Relaxed structures: CsFe2Se3

In CsFe2Se3, every Cs atom was replaced by K or Rb. Each began in the structure of CsFe2Se3, and the atoms and the lattice relaxed within its symmetry.

CsFe2Se3 (Cmcm), spin-polarized, not the ground state, relaxed in PBE (Quantum ESPRESSO) (doubtful):
{"group": "Cmcm", "cell": {"a": 10.014, "b": 12.63, "c": 5.463}, "sites": [["Cs", "4c", 0, 0.3351, 0.25], ["Fe", "8e", 0.1259, 0, 0], ["Se", "4c", 0, 0.1253, 0.75], ["Se", "8g", 0.2402, 0.3922, 0.75]]}

KFe2Se3 (Cmcm), spin-polarized, relaxed in PBE (Quantum ESPRESSO) (doubtful):
{"group": "Cmcm", "cell": {"a": 9.458, "b": 11.822, "c": 5.422}, "sites": [["Fe", "8e", 0.1334, 0, 0], ["K", "4c", 0, 0.3369, 0.25], ["Se", "4c", 0, 0.1338, 0.75], ["Se", "8g", 0.2247, 0.3839, 0.75]]}

RbFe2Se3 (Cmcm), held on the lattice of CsFe2Se3, spin-polarized, relaxed in PBE (Quantum ESPRESSO) (doubtful):
{"group": "Cmcm", "cell": {"a": 10.015, "b": 12.632, "c": 5.464}, "sites": [["Fe", "8e", 0.1267, 0, 0], ["Rb", "4c", 0, 0.33, 0.25], ["Se", "4c", 0, 0.1252, 0.75], ["Se", "8g", 0.2393, 0.3914, 0.75]]}
